Relaxed structures: CuTi2S4

The amount of As in CuTi2S4 was varied, by putting it in place of one S atom in cells of 28 and 14 atoms. In each cell the atoms and the lattice relaxed.

CuTi2S4 (Fd-3m), relaxed in PBEsol (VASP):
{"group": "Fd-3m", "origin": 2, "cell": {"a": 9.874}, "sites": [["Cu", "8b", 0.125, 0.125, 0.625], ["S", "32e", 0.0042, 0.0042, 0.2458], ["Ti", "16c", 0, 0, 0]]}

As substituting for S in CuTi2S4 (Fd-3m), 6.25% As, relaxed in PBEsol (VASP):
28
Lattice="4.9456 0 -4.9456 4.9539 -0.0076 4.9539 0.0076 -9.9139 0.0076" pbc="T T T"
S 3.776 -8.744 -3.754
Cu 2.58 -7.537 -2.366
S 6.236 -8.622 -1.266
Ti 3.691 -3.685 -1.255
S 3.665 -1.268 -1.281
S 1.191 -8.744 -1.17
Ti 6.181 -6.165 -1.237
S 3.764 -6.119 -1.182
S 6.132 -3.746 -1.202
Cu 4.954 -9.906 0.008
Ti 3.709 -6.165 1.235
S 3.744 -3.746 1.186
Ti 6.162 -3.71 1.216
Ti 8.653 -1.271 1.243
S 1.189 -1.191 1.189
Ti 1.267 -8.66 1.267
S 3.68 -8.622 1.29
S 1.269 -6.249 1.269
As 6.211 -6.209 1.265
S 8.616 -3.683 1.278
S 6.23 -1.266 1.284
Cu 2.465 -2.467 2.465
Ti 3.729 -8.7 3.729
S 3.673 -6.257 3.673
S 6.224 -3.683 3.67
Ti 6.188 -1.271 3.707
S 3.753 -1.209 3.753
Cu 4.948 -4.97 4.948

As substituting for S in CuTi2S4 (Fd-3m), 12.5% As, relaxed in PBEsol (VASP):
14
Lattice="-4.9548 0 4.9548 -4.9781 0.0236 -4.9781 -4.9547 -4.9546 0.0001" pbc="T T T"
Ti -8.704 -3.676 -3.749
Ti -6.235 -1.206 -3.749
Ti -6.223 -3.687 -1.268
S -8.651 -3.648 -1.305
S -6.26 -1.258 -1.306
Ti -8.704 -1.206 -1.281
Cu -9.927 -4.937 -0.017
S -6.15 -3.759 1.164
As -8.678 -1.231 1.232
S -11.215 -3.648 1.258
S -3.69 -1.264 1.264
Cu -7.351 -2.558 2.559
S -8.746 -3.759 3.76
S -6.15 -1.164 3.76
